In7NP6 (R3m)

The starting structure is that of InP (F-43m), with 1/7 of the P replaced by N in one ordered arrangement.

The geometry is from r2SCAN (our DFT code, 500 eV cutoff) under symmetry constraints. Values from PBEsol (our DFT code) and the machine-learned potential SevenNet-l3i5 follow a separate relaxation.

Computing times, on virtual CPUs of a shared AMD EPYC server
Method | k-points | One run
r2SCAN (our DFT code) | 8×8×8 | 3.1 min on 2 CPUs
r2SCAN (VASP) | 8×8×8 | not given
PBEsol (our DFT code) | 8×8×8 | 3.8 min on 1 CPU
MS-B86bl (VASP) | 8×8×8 | not given
HSE06 (our DFT code) | 8×8×8 | 2.8 min on 16 CPUs
PBE0 (our DFT code) | 4×4×4 | 1.9 min on 4 CPUs
SevenNet-l3i5 | n/a | under 1 s on 1 CPU
One run is the wall time to compute the 14-atom cell from scratch, at fixed geometry with those k-points, plus any analysis of its bands, orbitals and charges, which differs between methods. Semilocal runs correct the energies, forces and stresses of PBE0 (our DFT code) for a coarse k-mesh, and a single run's time leaves them out.

The formation energy's elemental references include orthorhombic P. The hardness isn't simulated, but is estimated as 0.151 times the shear modulus, by Teter's empirical rule. In tests on known covalent crystals, that was typically within 20% of the measured hardness, and at times 50% off. It leaves out the hardening of real samples by alloying, dopants and other defects.

The crystal is trigonal (R3m). Its primitive cell in POSCAR format:
In7NP6
1.0
2.0461 3.544 0
-2.0461 3.544 0
0 -2.3627 23.4054
N P In
1 6 7
Direct
0.1072 0.1072 0.3215
0.9652 0.9652 0.8955
0.2494 0.2494 0.7481
0.5335 0.5335 0.6006
0.8177 0.8177 0.4532
0.3967 0.3967 0.19
0.681 0.681 0.043
0.0015 0.0015 0.0045
0.2856 0.2856 0.8569
0.5698 0.5698 0.7094
0.8539 0.8539 0.5618
0.1381 0.1381 0.4142
0.4331 0.4331 0.2993
0.7173 0.7173 0.152

Property | Method and value
Formation energy (eV/atom) | r2SCAN gives −0.250, PBEsol gives −0.100, SevenNet-l3i5 gives −0.109
Volume per atom (Å³) | r2SCAN gives 24.25, PBEsol gives 23.91, SevenNet-l3i5 gives 24.70
Bulk modulus (GPa) | PBEsol gives 70, SevenNet-l3i5 gives 63
Vickers hardness estimate (GPa) | PBEsol gives 4.7, SevenNet-l3i5 gives 5.0

It has no band gap in r2SCAN.

At 0 K, r2SCAN finds no imaginary vibration at the zone centre.